Computed properties of ScMn2AlC (P4/mmm)

This crystal was derived from Mn3AlC (Pm-3m) by replacing 33.3% of the Mn by Sc in an ordered pattern.

How was it computed?
VASP relaxed the cell in PBEsol, with PBE PAW potentials (C, Al, Sc_sv, Mn_pv), a 520 eV cutoff, Gaussian smearing of 0.1 eV. That geometry also served for MS2 (GPAW) and LDA (GPAW).

Computing times, on virtual CPUs of a shared Intel Xeon server
Method | k-points | One run
PBEsol (VASP) | 11×11×9 | not given
LDA (GPAW) | 11×11×9 | 5 min on 2 CPUs
MS2 (GPAW) | 11×11×9 | 3.1 min on 8 CPUs
One run is the wall time to compute the 5-atom cell from scratch, at fixed geometry with those k-points, plus any analysis of its bands, orbitals and charges, which differs between methods.

The formation energy's elemental references include diamond-cubic C and antiferromagnetic fcc Mn. The density of states is a broadened average over interpolated bands, and can be 20% or more from the value at the Fermi level itself. The spins were started parallel.

Where are the atoms?
The crystal is tetragonal (P4/mmm). Its primitive cell in fractional coordinates:
a, b, c = 3.831, 3.831, 4.307 Å; α, β, γ = 90°, 90°, 90°
C 0.5 0.5 0.5
Al 0 0 0
Sc 0.5 0.5 0
Mn 0 0.5 0.5
Mn 0.5 0 0.5

What does the calculation predict?
Property | Method and value
Formation energy (eV/atom) | PBEsol gives −0.227
Spin moment per atom (μB) | PBEsol gives 0.49, MS2 gives 0.55, LDA gives 0.42
Volume per atom (Å³) | PBEsol gives 12.64
Bulk modulus (GPa) | PBEsol gives 164
Density of states within 0.4 eV of E_F (states/eV per atom) | PBEsol gives 0.74, MS2 gives 0.56, LDA gives 0.80
Shear modulus (GPa) | PBEsol gives 87
Debye temperature from elasticity (K) | PBEsol gives 589

It has no band gap in PBEsol, and the states at the Fermi level are mainly Mn d.

What is known of its stability?
In PBEsol an antiparallel order lies 14 meV per Mn atom lower.